Relaxed structures: Ta5Fe

Films of Ta5Fe were cut with (110) or (101) faces. Each has the bulk's composition, and bare surfaces. Indices refer to the conventional cell of the ordered crystal (P4/mmm). On the cubic axes of the simpler crystal in which Fe and Ta aren't told apart, (110) is of the type {110} and (101) is of the type {310}. The in-plane lattice was held at the bulk's, and all atoms relaxed.

Ta5Fe (P4/mmm), spin-polarized, relaxed in r2SCAN+rVV10:
{"group": "P4/mmm", "cell": {"a": 3.196, "c": 9.811}, "sites": [["Fe", "1d", 0.5, 0.5, 0.5], ["Ta", "1a", 0, 0, 0], ["Ta", "2g", 0, 0, 0.3486], ["Ta", "2h", 0.5, 0.5, 0.1724]]}

The (110) surface of Ta5Fe (P4/mmm), 9.0 Å film, spin-polarized, relaxed in r2SCAN:
24
Lattice="9.8431 0 0 0 4.5336 0 0 0 19.735" pbc="T T F"
Ta 1.696 0 6.521
Ta 8.147 0 6.521
Ta 0 2.267 6.474
Ta 3.426 2.267 6.576
Ta 6.417 2.267 6.576
Fe 4.922 0 6.691
Ta 0 0 8.713
Ta 3.406 0 8.741
Ta 6.437 0 8.741
Ta 1.665 2.267 8.709
Fe 4.922 2.267 8.719
Ta 8.178 2.267 8.709
Ta 1.665 0 11.026
Fe 4.922 0 11.016
Ta 8.178 0 11.026
Ta 0 2.267 11.022
Ta 3.406 2.267 10.994
Ta 6.437 2.267 10.994
Fe 4.922 2.267 13.044
Ta 3.426 0 13.159
Ta 6.417 0 13.159
Ta 1.696 2.267 13.214
Ta 8.147 2.267 13.214
Ta 0 0 13.261

The (110) surface of Ta5Fe (P4/mmm), 9.0 Å film, spin-polarized, relaxed in r2SCAN+rVV10:
24
Lattice="9.8105 0 0 0 4.5199 0 0 0 19.735" pbc="T T F"
Ta 1.69 0 6.524
Ta 8.12 0 6.524
Ta 0 2.26 6.476
Ta 3.416 2.26 6.579
Ta 6.395 2.26 6.579
Fe 4.905 0 6.698
Ta 0 0 8.716
Ta 3.395 0 8.745
Ta 6.415 0 8.745
Ta 1.659 2.26 8.713
Fe 4.905 2.26 8.725
Ta 8.151 2.26 8.713
Ta 1.659 0 11.022
Fe 4.905 0 11.01
Ta 8.151 0 11.022
Ta 0 2.26 11.019
Ta 3.395 2.26 10.99
Ta 6.415 2.26 10.99
Fe 4.905 2.26 13.037
Ta 3.416 0 13.156
Ta 6.395 0 13.156
Ta 1.69 2.26 13.211
Ta 8.12 2.26 13.211
Ta 0 0 13.259

The (101) surface of Ta5Fe (P4/mmm), 12.1 Å film, spin-polarized, relaxed in r2SCAN+rVV10:
24
Lattice="10.318 0 0 0 3.196 0 0 0 24.1658" pbc="T T F"
Ta 5.881 0 6.726
Ta 1.349 1.598 6.651
Ta 9.532 0 7.407
Fe 4.238 1.598 7.701
Ta 7.299 1.598 8.425
Ta 2.268 0 8.63
Ta 0.14 1.598 9.511
Ta 5.124 0 9.564
Ta 8.364 0 10.513
Fe 3.188 1.598 10.623
Ta 1.265 0 11.613
Ta 6.274 1.598 11.588
Ta 4.115 0 12.552
Ta 9.424 1.598 12.578
Fe 2.193 1.598 13.543
Ta 7.335 0 13.652
Ta 0.257 0 14.602
Ta 5.241 1.598 14.654
Ta 3.112 0 15.536
Ta 8.4 1.598 15.741
Fe 1.143 1.598 16.465
Ta 6.167 0 16.758
Ta 9.817 0 17.44
Ta 4.032 1.598 17.515
